Relaxed structures: HgZn3S4

In HgZn3S4, every S atom was replaced by Se or Te. Each began in the structure of HgZn3S4, and the atoms and the lattice relaxed within its symmetry.

HgZn3S4 (P3m1), relaxed in r2SCAN (our DFT code):
{"group": "P3m1", "cell": {"a": 3.879, "c": 12.916}, "sites": [["Hg", "1a", 0, 0, 0.492], ["S", "1a", 0, 0, 0.2974], ["S", "1a", 0, 0, 0.8194], ["S", "1b", "1/3", "2/3", 0.0588], ["S", "1b", "1/3", "2/3", 0.5818], ["Zn", "1a", 0, 0, 0.9998], ["Zn", "1b", "1/3", "2/3", 0.2394], ["Zn", "1b", "1/3", "2/3", 0.7614]]}

HgZn3S4 (P3m1), relaxed in PBEsol+U (VASP):
{"group": "P3m1", "cell": {"a": 3.812, "c": 12.7}, "sites": [["Hg", "1a", 0, 0, 0.4908], ["S", "1a", 0, 0, 0.2948], ["S", "1a", 0, 0, 0.8203], ["S", "1b", "1/3", "2/3", 0.058], ["S", "1b", "1/3", "2/3", 0.5846], ["Zn", "1a", 0, 0, 0], ["Zn", "1b", "1/3", "2/3", 0.238], ["Zn", "1b", "1/3", "2/3", 0.7633]]}

HgZn3S4 (P3m1), relaxed in LDA (CP2K):
{"group": "P3m1", "cell": {"a": 3.816, "c": 12.726}, "sites": [["Hg", "1a", 0, 0, 0.4918], ["S", "1a", 0, 0, 0.2975], ["S", "1a", 0, 0, 0.8193], ["S", "1b", "1/3", "2/3", 0.0587], ["S", "1b", "1/3", "2/3", 0.5818], ["Zn", "1a", 0, 0, 0.9999], ["Zn", "1b", "1/3", "2/3", 0.2396], ["Zn", "1b", "1/3", "2/3", 0.7614]]}

HgZn3Se4 (P3m1), relaxed in r2SCAN (our DFT code):
{"group": "P3m1", "cell": {"a": 4.075, "c": 13.53}, "sites": [["Hg", "1a", 0, 0, 0.4931], ["Se", "1a", 0, 0, 0.2986], ["Se", "1a", 0, 0, 0.8185], ["Se", "1b", "1/3", "2/3", 0.059], ["Se", "1b", "1/3", "2/3", 0.5798], ["Zn", "1a", 0, 0, 0.9999], ["Zn", "1b", "1/3", "2/3", 0.2406], ["Zn", "1b", "1/3", "2/3", 0.7605]]}

HgZn3Se4 (P3m1), relaxed in PBEsol (our DFT code):
{"group": "P3m1", "cell": {"a": 4.052, "c": 13.431}, "sites": [["Hg", "1a", 0, 0, 0.4933], ["Se", "1a", 0, 0, 0.2989], ["Se", "1a", 0, 0, 0.8182], ["Se", "1b", "1/3", "2/3", 0.0589], ["Se", "1b", "1/3", "2/3", 0.5792], ["Zn", "1a", 0, 0, 0.0001], ["Zn", "1b", "1/3", "2/3", 0.241], ["Zn", "1b", "1/3", "2/3", 0.7604]]}

HgZn3Se4 (P3m1), relaxed in PBEsol+U (VASP):
{"group": "P3m1", "cell": {"a": 4.02, "c": 13.337}, "sites": [["Hg", "1a", 0, 0, 0.4923], ["Se", "1a", 0, 0, 0.2965], ["Se", "1a", 0, 0, 0.8191], ["Se", "1b", "1/3", "2/3", 0.0584], ["Se", "1b", "1/3", "2/3", 0.5818], ["Zn", "1a", 0, 0, 0.0001], ["Zn", "1b", "1/3", "2/3", 0.2397], ["Zn", "1b", "1/3", "2/3", 0.7621]]}

HgZn3Se4 (P3m1), relaxed in LDA (CP2K):
{"group": "P3m1", "cell": {"a": 4.016, "c": 13.334}, "sites": [["Hg", "1a", 0, 0, 0.4931], ["Se", "1a", 0, 0, 0.2987], ["Se", "1a", 0, 0, 0.8183], ["Se", "1b", "1/3", "2/3", 0.0589], ["Se", "1b", "1/3", "2/3", 0.5794], ["Zn", "1a", 0, 0, 0.0001], ["Zn", "1b", "1/3", "2/3", 0.241], ["Zn", "1b", "1/3", "2/3", 0.7604]]}

HgZn3Te4 (P3m1), relaxed in r2SCAN (our DFT code):
{"group": "P3m1", "cell": {"a": 4.387, "c": 14.512}, "sites": [["Hg", "1a", 0, 0, 0.4948], ["Te", "1a", 0, 0, 0.3016], ["Te", "1a", 0, 0, 0.8171], ["Te", "1b", "1/3", "2/3", 0.0598], ["Te", "1b", "1/3", "2/3", 0.5759], ["Zn", "1a", 0, 0, 0.9999], ["Zn", "1b", "1/3", "2/3", 0.2429], ["Zn", "1b", "1/3", "2/3", 0.7581]]}

HgZn3Te4 (P3m1), relaxed in PBEsol (our DFT code):
{"group": "P3m1", "cell": {"a": 4.353, "c": 14.376}, "sites": [["Hg", "1a", 0, 0, 0.4949], ["Te", "1a", 0, 0, 0.3016], ["Te", "1a", 0, 0, 0.8169], ["Te", "1b", "1/3", "2/3", 0.0596], ["Te", "1b", "1/3", "2/3", 0.5756], ["Zn", "1a", 0, 0, 0.0001], ["Zn", "1b", "1/3", "2/3", 0.2431], ["Zn", "1b", "1/3", "2/3", 0.7582]]}

HgZn3Te4 (P3m1), relaxed in PBEsol+U (VASP):
{"group": "P3m1", "cell": {"a": 4.335, "c": 14.311}, "sites": [["Hg", "1a", 0, 0, 0.4944], ["Te", "1a", 0, 0, 0.3003], ["Te", "1a", 0, 0, 0.8172], ["Te", "1b", "1/3", "2/3", 0.0593], ["Te", "1b", "1/3", "2/3", 0.577], ["Zn", "1a", 0, 0, 0.0001], ["Zn", "1b", "1/3", "2/3", 0.2425], ["Zn", "1b", "1/3", "2/3", 0.7591]]}

HgZn3Te4 (P3m1), relaxed in LDA (CP2K):
{"group": "P3m1", "cell": {"a": 4.323, "c": 14.295}, "sites": [["Hg", "1a", 0, 0, 0.4947], ["Te", "1a", 0, 0, 0.3012], ["Te", "1a", 0, 0, 0.817], ["Te", "1b", "1/3", "2/3", 0.0596], ["Te", "1b", "1/3", "2/3", 0.5761], ["Zn", "1a", 0, 0, 0.0001], ["Zn", "1b", "1/3", "2/3", 0.2429], ["Zn", "1b", "1/3", "2/3", 0.7584]]}

HgZn3Se4 (P3m1), held on the lattice of HgZn3S4, relaxed in r2SCAN (our DFT code):
{"group": "P3m1", "cell": {"a": 3.879, "c": 12.916}, "sites": [["Hg", "1a", 0, 0, 0.4898], ["Se", "1a", 0, 0, 0.2967], ["Se", "1a", 0, 0, 0.8192], ["Se", "1b", "1/3", "2/3", 0.0587], ["Se", "1b", "1/3", "2/3", 0.5823], ["Zn", "1a", 0, 0, 0.0005], ["Zn", "1b", "1/3", "2/3", 0.2402], ["Zn", "1b", "1/3", "2/3", 0.7625]]}

HgZn3Se4 (P3m1), held on the lattice of HgZn3S4, relaxed in PBEsol (our DFT code):
{"group": "P3m1", "cell": {"a": 3.855, "c": 12.813}, "sites": [["Hg", "1a", 0, 0, 0.4899], ["Se", "1a", 0, 0, 0.2967], ["Se", "1a", 0, 0, 0.819], ["Se", "1b", "1/3", "2/3", 0.0585], ["Se", "1b", "1/3", "2/3", 0.582], ["Zn", "1a", 0, 0, 0.0007], ["Zn", "1b", "1/3", "2/3", 0.2405], ["Zn", "1b", "1/3", "2/3", 0.7626]]}

HgZn3Se4 (P3m1), held on the lattice of HgZn3S4, relaxed in PBEsol+U (VASP):
{"group": "P3m1", "cell": {"a": 3.812, "c": 12.7}, "sites": [["Hg", "1a", 0, 0, 0.4884], ["Se", "1a", 0, 0, 0.2937], ["Se", "1a", 0, 0, 0.8199], ["Se", "1b", "1/3", "2/3", 0.0578], ["Se", "1b", "1/3", "2/3", 0.5853], ["Zn", "1a", 0, 0, 0.0009], ["Zn", "1b", "1/3", "2/3", 0.239], ["Zn", "1b", "1/3", "2/3", 0.7649]]}

HgZn3Se4 (P3m1), held on the lattice of HgZn3S4, relaxed in LDA (CP2K):
{"group": "P3m1", "cell": {"a": 3.816, "c": 12.728}, "sites": [["Hg", "1a", 0, 0, 0.4897], ["Se", "1a", 0, 0, 0.2966], ["Se", "1a", 0, 0, 0.8192], ["Se", "1b", "1/3", "2/3", 0.0586], ["Se", "1b", "1/3", "2/3", 0.5824], ["Zn", "1a", 0, 0, 0.0006], ["Zn", "1b", "1/3", "2/3", 0.2402], ["Zn", "1b", "1/3", "2/3", 0.7626]]}
